Relaxed structures: TiNbCAs

Films of TiNbCAs with (11-20) faces were cut to different thicknesses. Each has the bulk's composition, and bare surfaces. The in-plane lattice was held at the bulk's, and all atoms relaxed.

TiNbCAs (P-3m1), relaxed in r2SCAN:
{"group": "P-3m1", "cell": {"a": 3.281, "c": 11.863}, "sites": [["As", "2d", "1/3", "2/3", 0.754], ["C", "1a", 0, 0, 0], ["C", "1b", 0, 0, 0.5], ["Nb", "2d", "1/3", "2/3", 0.4028], ["Ti", "2d", "1/3", "2/3", 0.094]]}

TiNbCAs (P-3m1), relaxed in PBEsol:
{"group": "P-3m1", "cell": {"a": 3.241, "c": 11.859}, "sites": [["As", "2d", "1/3", "2/3", 0.7545], ["C", "1a", 0, 0, 0], ["C", "1b", 0, 0, 0.5], ["Nb", "2d", "1/3", "2/3", 0.4026], ["Ti", "2d", "1/3", "2/3", 0.0934]]}

TiNbCAs (P-3m1), relaxed in r2SCAN+D3(BJ)-ATM:
{"group": "P-3m1", "cell": {"a": 3.27, "c": 11.835}, "sites": [["As", "2d", "1/3", "2/3", 0.7542], ["C", "1a", 0, 0, 0], ["C", "1b", 0, 0, 0.5], ["Nb", "2d", "1/3", "2/3", 0.4026], ["Ti", "2d", "1/3", "2/3", 0.0941]]}

The (11-20) surface of TiNbCAs (P-3m1), 4.9 Å film, relaxed in r2SCAN:
24
Lattice="11.8631 0 0 0 5.6828 0 0 0 16.2412" pbc="T T F"
As 2.91 0.645 6.154
As 8.953 5.037 6.154
Nb 7.02 1.044 6.647
Ti 10.833 1.068 6.622
C 5.932 2.841 6.602
Ti 1.03 4.615 6.622
Nb 4.843 4.639 6.647
C 0 2.841 6.692
C 0 0 8.121
C 5.932 0 8.121
Nb 4.608 1.836 8.121
Ti 1.203 1.875 8.121
As 8.939 1.876 8.121
As 2.924 3.807 8.121
Nb 7.255 3.846 8.121
Ti 10.66 3.807 8.121
C 0 2.841 9.549
Nb 7.02 1.044 9.594
Ti 10.833 1.068 9.619
C 5.932 2.841 9.639
Ti 1.03 4.615 9.619
Nb 4.843 4.639 9.594
As 2.91 0.645 10.088
As 8.953 5.037 10.088

The (11-20) surface of TiNbCAs (P-3m1), 4.9 Å film, relaxed in PBEsol:
24
Lattice="11.8587 0 0 0 5.6138 0 0 0 16.2412" pbc="T T F"
As 2.903 0.662 6.243
As 8.955 4.952 6.243
Ti 10.842 1.049 6.628
C 5.929 2.807 6.606
Ti 1.017 4.565 6.628
Nb 7.014 1.026 6.656
C 0 2.807 6.689
Nb 4.845 4.588 6.656
C 0 0 8.121
C 5.929 0 8.121
Ti 1.199 1.845 8.121
Nb 4.609 1.826 8.121
As 8.947 1.82 8.121
As 2.912 3.794 8.121
Nb 7.249 3.788 8.121
Ti 10.659 3.769 8.121
Nb 7.014 1.026 9.586
Ti 10.842 1.049 9.613
C 0 2.807 9.552
C 5.929 2.807 9.635
Ti 1.017 4.565 9.613
Nb 4.845 4.588 9.586
As 2.903 0.662 9.998
As 8.955 4.952 9.998

The (11-20) surface of TiNbCAs (P-3m1), 4.9 Å film, relaxed in r2SCAN+D3(BJ)-ATM:
24
Lattice="11.8345 0 0 0 5.664 0 0 0 16.2412" pbc="T T F"
As 2.9 0.655 6.157
As 8.935 5.009 6.157
Nb 7.004 1.038 6.645
Ti 10.808 1.061 6.619
C 5.917 2.832 6.6
Ti 1.026 4.603 6.619
Nb 4.83 4.626 6.645
C 0 2.832 6.692
C 0 0 8.121
C 5.917 0 8.121
Nb 4.594 1.832 8.121
Ti 1.204 1.869 8.121
As 8.92 1.863 8.121
As 2.915 3.801 8.121
Nb 7.24 3.832 8.121
Ti 10.631 3.795 8.121
C 0 2.832 9.549
Nb 7.004 1.038 9.596
Ti 10.808 1.061 9.622
C 5.917 2.832 9.641
Ti 1.026 4.603 9.622
Nb 4.83 4.626 9.596
As 2.9 0.655 10.084
As 8.935 5.009 10.084

The (11-20) surface of TiNbCAs (P-3m1), 6.5 Å film, relaxed in r2SCAN:
32
Lattice="11.8631 0 0 0 5.6828 0 0 0 17.8619" pbc="T T F"
As 2.915 0.668 6.125
As 8.948 5.015 6.125
C 5.932 2.841 6.526
Nb 7.033 1.049 6.641
Nb 4.83 4.634 6.641
Ti 10.763 1.072 6.676
C 0 2.841 6.702
Ti 1.1 4.611 6.676
C 0 0 8.087
C 5.932 0 8.145
Ti 1.162 1.851 8.067
Nb 4.716 1.875 8.105
As 8.938 1.92 8.103
As 2.925 3.763 8.103
Nb 7.147 3.808 8.105
Ti 10.702 3.832 8.067
C 5.932 2.841 9.716
As 2.925 0.921 9.759
Nb 7.147 0.967 9.757
Ti 10.702 0.99 9.795
C 0 2.841 9.775
Ti 1.162 4.692 9.795
Nb 4.716 4.716 9.757
As 8.938 4.762 9.759
C 0 0 11.16
Ti 1.1 1.77 11.186
Nb 4.83 1.792 11.22
Nb 7.033 3.89 11.22
Ti 10.763 3.913 11.186
C 5.932 0 11.336
As 8.948 2.174 11.737
As 2.915 3.509 11.737

The (11-20) surface of TiNbCAs (P-3m1), 6.5 Å film, relaxed in PBEsol:
32
Lattice="11.8587 0 0 0 5.6138 0 0 0 17.8619" pbc="T T F"
As 2.912 0.691 6.24
As 8.946 4.923 6.24
C 5.929 2.807 6.547
Nb 7.03 1.028 6.659
Ti 10.779 1.053 6.687
C 0 2.807 6.705
Ti 1.08 4.561 6.687
Nb 4.828 4.586 6.659
C 0 0 8.11
Ti 1.153 1.833 8.088
Nb 4.713 1.856 8.118
As 8.942 1.882 8.107
As 2.917 3.732 8.107
Nb 7.145 3.757 8.118
Ti 10.706 3.781 8.088
C 5.929 0 8.15
Nb 7.145 0.951 9.744
C 5.929 2.807 9.712
Nb 4.713 4.663 9.744
As 2.917 0.925 9.755
Ti 10.706 0.974 9.774
C 0 2.807 9.752
Ti 1.153 4.64 9.774
As 8.942 4.689 9.755
C 0 0 11.157
Ti 1.08 1.754 11.175
Nb 4.828 1.779 11.203
Nb 7.03 3.835 11.203
Ti 10.779 3.86 11.175
C 5.929 0 11.315
As 8.946 2.116 11.622
As 2.912 3.498 11.622

The (11-20) surface of TiNbCAs (P-3m1), 6.5 Å film, relaxed in r2SCAN+D3(BJ)-ATM:
32
Lattice="11.8345 0 0 0 5.664 0 0 0 17.8619" pbc="T T F"
As 2.906 0.677 6.135
As 8.928 4.987 6.135
C 5.917 2.832 6.526
Nb 7.019 1.043 6.642
Nb 4.816 4.621 6.642
Ti 10.738 1.066 6.677
C 0 2.832 6.702
Ti 1.097 4.598 6.677
C 0 0 8.091
C 5.917 0 8.146
Ti 1.16 1.846 8.07
Nb 4.703 1.869 8.106
As 8.918 1.91 8.105
As 2.916 3.754 8.105
Nb 7.132 3.795 8.106
Ti 10.675 3.818 8.07
C 5.917 2.832 9.716
As 2.916 0.922 9.757
Nb 7.132 0.963 9.756
Ti 10.675 0.986 9.792
C 0 2.832 9.771
Ti 1.16 4.678 9.792
Nb 4.703 4.701 9.756
As 8.918 4.742 9.757
C 0 0 11.16
Ti 1.097 1.766 11.185
Nb 4.816 1.789 11.22
Nb 7.019 3.875 11.22
Ti 10.738 3.898 11.185
C 5.917 0 11.336
As 8.928 2.155 11.727
As 2.906 3.509 11.727

The (11-20) surface of TiNbCAs (P-3m1), 8.1 Å film, relaxed in r2SCAN:
40
Lattice="11.8631 0 0 0 5.6828 0 0 0 19.4825" pbc="T T F"
As 2.898 0.634 6.086
As 8.966 5.049 6.086
C 5.932 2.841 6.484
Nb 7.03 1.052 6.595
Nb 4.833 4.631 6.595
Ti 10.78 1.06 6.674
C 0 2.841 6.726
Ti 1.083 4.623 6.674
C 0 0 8.111
C 5.932 0 8.091
Ti 1.17 1.884 8.106
Nb 4.74 1.883 8.114
As 8.923 1.908 8.077
As 2.94 3.775 8.077
Nb 7.123 3.799 8.114
Ti 10.693 3.799 8.106
As 2.919 0.917 9.741
Nb 7.082 0.915 9.741
Ti 10.766 0.967 9.741
C 0 2.841 9.741
C 5.932 2.841 9.741
Ti 1.097 4.715 9.741
Nb 4.782 4.767 9.741
As 8.944 4.766 9.741
C 0 0 11.372
C 5.932 0 11.391
Ti 1.17 1.884 11.376
Nb 4.74 1.883 11.369
As 8.923 1.908 11.405
As 2.94 3.775 11.405
Nb 7.123 3.799 11.369
Ti 10.693 3.799 11.376
Ti 10.78 1.06 12.809
C 0 2.841 12.756
Ti 1.083 4.623 12.809
Nb 7.03 1.052 12.887
Nb 4.833 4.631 12.887
C 5.932 2.841 12.998
As 2.898 0.634 13.396
As 8.966 5.049 13.396

The (11-20) surface of TiNbCAs (P-3m1), 8.1 Å film, relaxed in PBEsol:
40
Lattice="11.8587 0 0 0 5.6138 0 0 0 19.4825" pbc="T T F"
As 2.9 0.668 6.23
As 8.958 4.946 6.23
C 5.929 2.807 6.525
Nb 7.031 1.029 6.63
Nb 4.827 4.584 6.63
Ti 10.792 1.044 6.697
C 0 2.807 6.736
Ti 1.067 4.57 6.697
C 0 0 8.133
C 5.929 0 8.112
Ti 1.164 1.857 8.126
Nb 4.73 1.859 8.126
As 8.929 1.871 8.101
As 2.93 3.743 8.101
Nb 7.128 3.754 8.126
Ti 10.695 3.757 8.126
As 2.911 0.908 9.741
Nb 7.074 0.915 9.741
Ti 10.773 0.958 9.741
C 0 2.807 9.741
C 5.929 2.807 9.741
Ti 1.086 4.656 9.741
Nb 4.785 4.699 9.741
As 8.948 4.706 9.741
C 0 0 11.35
C 5.929 0 11.371
Ti 1.164 1.857 11.356
Nb 4.73 1.859 11.356
As 8.929 1.871 11.382
As 2.93 3.743 11.382
Nb 7.128 3.754 11.356
Ti 10.695 3.757 11.356
C 0 2.807 12.746
Ti 10.792 1.044 12.786
Ti 1.067 4.57 12.786
Nb 7.031 1.029 12.853
Nb 4.827 4.584 12.853
C 5.929 2.807 12.958
As 2.9 0.668 13.252
As 8.958 4.946 13.252

The (11-20) surface of TiNbCAs (P-3m1), 8.1 Å film, relaxed in r2SCAN+D3(BJ)-ATM:
40
Lattice="11.8345 0 0 0 5.664 0 0 0 19.4825" pbc="T T F"
As 2.889 0.647 6.104
As 8.945 5.017 6.104
C 5.917 2.832 6.486
Nb 7.017 1.047 6.6
Nb 4.818 4.617 6.6
Ti 10.754 1.055 6.677
C 0 2.832 6.728
Ti 1.08 4.609 6.677
C 0 0 8.115
C 5.917 0 8.094
Ti 1.169 1.877 8.11
Nb 4.725 1.877 8.116
As 8.904 1.899 8.084
As 2.931 3.765 8.084
Nb 7.109 3.787 8.116
Ti 10.666 3.787 8.11
As 2.91 0.915 9.741
Nb 7.066 0.913 9.741
Ti 10.739 0.964 9.741
C 0 2.832 9.741
C 5.917 2.832 9.741
Ti 1.095 4.7 9.741
As 8.924 4.749 9.741
Nb 4.769 4.751 9.741
C 0 0 11.368
C 5.917 0 11.388
Ti 1.169 1.877 11.372
Nb 4.725 1.877 11.367
As 8.904 1.899 11.399
As 2.931 3.765 11.399
Nb 7.109 3.787 11.367
Ti 10.666 3.787 11.372
Ti 10.754 1.055 12.806
C 0 2.832 12.754
Ti 1.08 4.609 12.806
Nb 7.017 1.047 12.883
Nb 4.818 4.617 12.883
C 5.917 2.832 12.996
As 2.889 0.647 13.379
As 8.945 5.017 13.379
